Relaxed structures: Sn3Ge3N8

One point defect at a time was put into Sn3Ge3N8: Ge vacancy (site 2 of 3); Sn-on-Ge antisite (site 3 of 3). The perfect cell has 28 atoms. Its lattice was held, and the atoms relaxed.

Sn3Ge3N8 (Pm), relaxed in PBEsol (Quantum ESPRESSO):
{"group": "Pm", "cell": {"a": 8.161, "b": 3.255, "c": 8.323, "beta": 117.0}, "sites": [["Ge", "1a", 0.7657, 0, 0.1493], ["Ge", "1a", 0.8243, 0, 0.5677], ["Ge", "1b", 0.6017, 0.5, 0.757], ["N", "1a", 0.0171, 0, 0.2847], ["N", "1a", 0.2423, 0, 0.9909], ["N", "1a", 0.6825, 0, 0.3215], ["N", "1a", 0.6886, 0, 0.7], ["N", "1b", 0.3517, 0.5, 0.6883], ["N", "1b", 0.3784, 0.5, 0.3766], ["N", "1b", 0.692, 0.5, 0.0134], ["N", "1b", 0.9651, 0.5, 0.6204], ["Sn", "1a", 0.4127, 0, 0.2589], ["Sn", "1b", 0.1528, 0.5, 0.4254], ["Sn", "1b", 0.225, 0.5, 0.8459]]}

A neutral Ge vacancy (site 2 of 3) in Sn3Ge3N8 (Pm), 28-atom cell, spin-polarized, relaxed in PBEsol (Quantum ESPRESSO):
27
Lattice="0 -6.5105 0 8.3185 0 0.2625 -3.9322 3.2552 7.1506" pbc="T T T"
N 3.22 -1.735 0.168
N 6.059 -0.003 0.205
N 3.047 -4.946 0.257
Ge 2.949 -0.14 1.209
Ge 2.924 -3.255 1.267
N 1.27 -0.234 1.921
Ge 6.121 -3.36 2.018
Ge 6.101 -0.054 2.028
N 4.309 -3.34 2.479
N 1.479 -2.969 2.462
N 4.289 -0.124 2.488
N 6.929 -1.707 2.597
N 6.774 -4.972 2.791
Ge 0.415 -1.487 2.945
Sn 3.749 -3.426 4.446
Sn 3.776 -0.125 4.471
N 2.671 -1.779 4.745
N 0.035 -0.884 4.702
Sn -1.484 1.513 4.674
N 2.598 1.468 4.745
N -2.765 -3.421 5.098
N 0.091 -3.762 5.229
N -2.778 -0.009 5.218
Sn -1.73 -1.737 5.414
Sn 1.272 -1.706 6.292
Sn 1.383 1.587 6.439
N 2.115 -0.121 7.32

A neutral Sn-on-Ge antisite (site 3 of 3) in Sn3Ge3N8 (Pm), 28-atom cell, relaxed in PBEsol (Quantum ESPRESSO):
28
Lattice="0 -6.5105 0 8.3185 0 0.2625 -3.9322 3.2552 7.1506" pbc="T T T"
N 2.986 -4.892 0.337
N 2.987 -1.643 0.338
Ge 2.93 -3.261 1.372
Ge 2.83 -0.005 1.359
Ge 6.184 -3.268 1.94
Sn 6.227 -0.018 1.965
N -1.245 -4.775 2.288
N -1.25 -1.768 2.321
N 1.204 0.011 2.298
N 1.34 -3.243 2.354
N 4.41 -3.272 2.467
N 4.269 -0.019 2.458
Ge 0.519 -4.831 2.986
Ge 0.528 -1.638 2.998
Sn 3.792 -3.288 4.405
Sn 3.763 -0.033 4.395
N 2.652 -1.664 4.587
N 2.652 1.596 4.585
N 0.02 -1.363 4.76
N 0.011 1.874 4.756
N -2.918 -0.026 5.316
N -2.964 -3.277 5.444
Sn -1.798 -1.661 5.556
Sn -1.806 1.604 5.564
Sn 1.399 -1.628 6.238
Sn 1.392 1.603 6.23
N 2.137 -3.27 7.108
N 2.085 -0.008 7.243
